Relaxed structures: SnGe3

One point defect at a time was put into SnGe3: Ge vacancy (site 3 of 5); Ge vacancy (site 5 of 5); Sn vacancy (site 1 of 2). The perfect cell has 36 atoms. Its lattice was held, and the atoms relaxed.

A neutral Ge vacancy (site 3 of 5) in SnGe3 (C2), 36-atom cell, relaxed in r2SCAN:
35
Lattice="-3.9583 -2.9488 -7.9451 2.6271 5.8976 -7.9392 6.5853 -8.8465 0.0059" pbc="T T T"
Ge 4.671 -5.408 -13.739
Ge 0.004 1.91 -13.278
Ge 1.966 -2.5 -12.474
Ge 3.949 -3.92 -11.872
Ge -0.649 0.35 -11.39
Ge 5.912 -2.498 -11.237
Ge 1.283 -1.039 -10.607
Ge 1.218 -6.728 -10.524
Ge 3.242 -5.378 -9.985
Ge 3.153 0.502 -9.979
Sn 5.29 -6.904 -9.331
Sn 5.25 -0.907 -9.191
Ge 0.443 -2.591 -8.836
Ge 7.23 -5.24 -8.677
Ge 0.767 -8.232 -8.62
Sn 2.737 -9.935 -7.974
Sn 2.596 -3.861 -7.891
Sn 2.649 2.06 -7.916
Ge -1.871 -5.166 -7.474
Ge 4.591 -8.226 -7.139
Ge 4.509 -2.252 -7.001
Sn -0.025 -1.073 -6.63
Sn 0.01 -6.788 -6.52
Sn 6.52 -3.895 -6.504
Ge 1.991 0.542 -5.85
Ge 2.052 -5.271 -5.689
Ge 3.921 -6.837 -5.151
Ge 3.866 -0.867 -5.017
Ge -0.736 -2.56 -4.539
Ge 5.84 -5.41 -4.426
Ge 1.253 1.949 -3.944
Ge 1.275 -3.812 -3.78
Ge 5.269 -9.796 -2.715
Sn 2.928 -1.774 -2.464
Ge 0.814 0.277 -2.146

A neutral Ge vacancy (site 3 of 5) in SnGe3 (C2), 36-atom cell, relaxed in PBEsol (doubtful: it relaxed to a cell whose proportions differ from the given one's by over 8%):
35
Lattice="-3.9539 -2.9453 -7.9341 2.6236 5.8907 -7.9279 6.5775 -8.836 0.0062" pbc="T T T"
Sn 2.554 -0.826 -14.448
Ge 4.66 -5.388 -13.702
Ge -0.004 1.916 -13.24
Ge 1.956 -2.456 -12.435
Ge 3.938 -3.892 -11.846
Ge -0.647 0.358 -11.355
Ge 5.933 -2.503 -11.212
Ge 1.251 -6.756 -10.515
Ge 1.214 -1.079 -10.504
Ge 3.228 -5.346 -9.952
Ge 3.112 0.484 -9.927
Sn 5.282 -6.881 -9.301
Sn 5.245 -0.903 -9.194
Ge 0.191 -2.693 -8.795
Ge 7.243 -5.234 -8.655
Ge 0.748 -8.206 -8.577
Sn 2.728 -9.908 -7.95
Sn 2.49 -3.82 -7.889
Sn 2.733 2.139 -7.888
Ge -1.809 -4.921 -7.558
Ge 4.602 -8.22 -7.111
Ge 4.489 -2.274 -7.037
Sn 0.018 -1.057 -6.607
Sn 6.512 -3.895 -6.487
Ge 2.022 0.592 -5.842
Ge 2.04 -5.297 -5.713
Ge 3.918 -6.837 -5.137
Ge 3.893 -0.853 -5.081
Ge -0.747 -2.533 -4.515
Ge 5.855 -5.436 -4.416
Ge 1.269 1.926 -3.879
Ge 1.21 -3.889 -3.815
Sn 3.009 -2.034 -2.759
Ge -1.251 -0.917 -2.672
Ge 0.956 0.225 -2.041

A neutral Ge vacancy (site 5 of 5) in SnGe3 (C2), 36-atom cell, relaxed in r2SCAN:
35
Lattice="-3.9583 -2.9488 -7.9451 2.6271 5.8976 -7.9392 6.5853 -8.8465 0.0059" pbc="T T T"
Ge 0.674 0.591 -15.078
Ge 4.693 -5.428 -13.752
Ge 0.015 1.937 -13.106
Ge 1.957 -2.591 -12.499
Ge 3.936 -3.956 -11.908
Ge -0.513 0.32 -11.273
Ge 5.788 -2.414 -11.214
Ge 7.829 -3.894 -10.625
Ge 1.536 -1.047 -10.584
Ge 3.261 -5.437 -10.032
Sn 4.413 -0.306 -9.627
Sn 5.32 -6.917 -9.293
Sn -1.322 -3.97 -9.337
Ge 0.685 -2.39 -8.691
Ge 0.801 3.464 -8.697
Sn 2.5 -9.817 -7.974
Sn 2.818 1.808 -7.992
Sn 2.687 -3.91 -7.924
Ge 4.62 -2.157 -7.404
Ge 4.549 -8.3 -7.157
Sn 0.058 -6.888 -6.561
Sn 6.568 -3.889 -6.63
Sn -0.006 -1.054 -6.518
Ge 2.103 -5.388 -5.795
Ge 2.048 0.472 -5.815
Ge 3.949 -1.026 -5.276
Ge 3.963 -6.906 -5.189
Ge 5.938 -5.481 -4.565
Ge -0.621 -2.633 -4.44
Ge 1.362 1.964 -3.961
Ge 1.413 -4.105 -3.785
Ge 3.348 -2.584 -3.427
Ge 5.288 -3.952 -2.695
Ge 0.587 0.482 -2.118
Ge 4.381 -5.348 -0.838

A neutral Ge vacancy (site 5 of 5) in SnGe3 (C2), 36-atom cell, relaxed in PBEsol (doubtful: it relaxed to a cell whose proportions differ from the given one's by over 8%):
35
Lattice="-3.9539 -2.9453 -7.9341 2.6236 5.8907 -7.9279 6.5775 -8.836 0.0062" pbc="T T T"
Ge 0.674 0.582 -15.061
Ge 4.687 -5.421 -13.727
Ge 0.014 1.933 -13.089
Ge 1.948 -2.584 -12.476
Ge 3.931 -3.946 -11.882
Ge -0.504 0.319 -11.251
Ge 5.778 -2.402 -11.164
Ge 1.561 -1.02 -10.564
Ge 3.249 -5.429 -10.008
Sn 4.36 -0.294 -9.651
Sn 5.312 -6.907 -9.274
Sn -1.308 -3.974 -9.33
Ge 0.694 -2.381 -8.684
Ge 0.804 3.464 -8.681
Sn 2.493 -9.811 -7.964
Sn 2.816 1.796 -8.013
Sn 2.704 -3.891 -7.899
Ge 4.653 -2.125 -7.428
Ge 4.538 -8.291 -7.139
Sn 0.066 -6.893 -6.558
Sn 6.555 -3.886 -6.615
Sn -0.004 -1.052 -6.508
Ge 2.098 -5.372 -5.778
Ge 2.055 0.478 -5.817
Ge 3.95 -1.034 -5.282
Ge 3.952 -6.901 -5.165
Ge 5.932 -5.477 -4.552
Ge -0.624 -2.626 -4.432
Ge 1.369 1.965 -3.957
Ge 1.381 -4.105 -3.758
Ge 3.339 -2.597 -3.435
Ge 5.191 -9.775 -2.684
Ge 5.275 -3.96 -2.677
Ge 0.594 0.477 -2.117
Ge 4.344 -5.382 -0.841

A neutral Sn vacancy (site 1 of 2) in SnGe3 (C2), 36-atom cell, relaxed in r2SCAN:
35
Lattice="-3.9583 -2.9488 -7.9451 2.6271 5.8976 -7.9392 6.5853 -8.8465 0.0059" pbc="T T T"
Ge 0.546 0.592 -15.094
Sn 2.593 -0.988 -14.492
Ge 4.697 -5.364 -13.814
Ge -0.046 1.968 -13.101
Ge 1.94 -2.563 -12.448
Ge 3.952 -3.996 -11.872
Ge 5.949 -2.586 -11.387
Ge -0.772 0.532 -11.154
Ge 1.432 -6.865 -10.626
Ge 7.805 -4.044 -10.578
Ge 1.252 -0.933 -10.635
Ge 3.591 -5.615 -9.979
Ge 3.214 0.499 -10.041
Sn -1.327 -3.914 -9.29
Sn 5.28 -0.999 -9.343
Ge 6.79 -5.6 -8.793
Ge 0.694 -8.241 -8.707
Ge 0.708 -2.34 -8.663
Sn 2.705 -3.992 -7.986
Sn 2.472 2.001 -7.962
Sn 2.767 -9.7 -7.944
Ge 4.775 -7.893 -7.538
Ge 4.617 -2.353 -7.16
Sn 6.614 -3.996 -6.63
Sn -0.093 -0.89 -6.571
Ge 2.054 -5.414 -5.823
Ge 2.04 0.501 -5.8
Ge 3.984 -6.93 -5.318
Ge 3.943 -0.993 -5.192
Ge -0.681 -2.534 -4.55
Ge 5.894 -5.499 -4.546
Ge 1.331 -3.935 -3.969
Ge 1.274 1.959 -3.917
Ge 3.351 -2.562 -3.341
Ge 0.527 0.457 -2.072

A neutral Sn vacancy (site 1 of 2) in SnGe3 (C2), 36-atom cell, relaxed in PBEsol (doubtful: it relaxed to a cell whose proportions differ from the given one's by over 8%):
35
Lattice="-3.9539 -2.9453 -7.9341 2.6236 5.8907 -7.9279 6.5775 -8.836 0.0062" pbc="T T T"
Ge 0.526 0.593 -15.05
Sn 2.587 -0.992 -14.47
Ge 4.695 -5.364 -13.792
Ge -0.058 1.949 -13.034
Ge 1.935 -2.558 -12.412
Ge 3.935 -4.013 -11.832
Ge 5.949 -2.595 -11.403
Ge -0.81 0.635 -10.983
Ge 1.458 -6.848 -10.615
Ge 1.222 -0.906 -10.623
Ge 7.782 -4.061 -10.54
Ge 3.201 0.505 -10.025
Ge 3.676 -5.675 -9.929
Sn -1.324 -3.903 -9.258
Sn 5.276 -1.006 -9.348
Ge 6.655 -5.7 -8.846
Ge 0.701 -8.233 -8.703
Ge 0.72 -2.323 -8.644
Sn 2.712 -4.003 -7.998
Sn 2.434 2.02 -7.955
Sn 2.786 -9.684 -7.925
Ge 4.793 -7.822 -7.639
Ge 4.628 -2.365 -7.156
Sn 6.634 -4.032 -6.667
Sn -0.112 -0.857 -6.57
Ge 2.061 -5.406 -5.822
Ge 2.033 0.521 -5.778
Ge 3.997 -6.933 -5.354
Ge 3.937 -0.993 -5.191
Ge 5.898 -5.496 -4.551
Ge -0.686 -2.521 -4.551
Ge 1.333 -3.92 -3.965
Ge 1.299 1.984 -3.883
Ge 3.359 -2.557 -3.326
Ge 0.514 0.452 -2.07
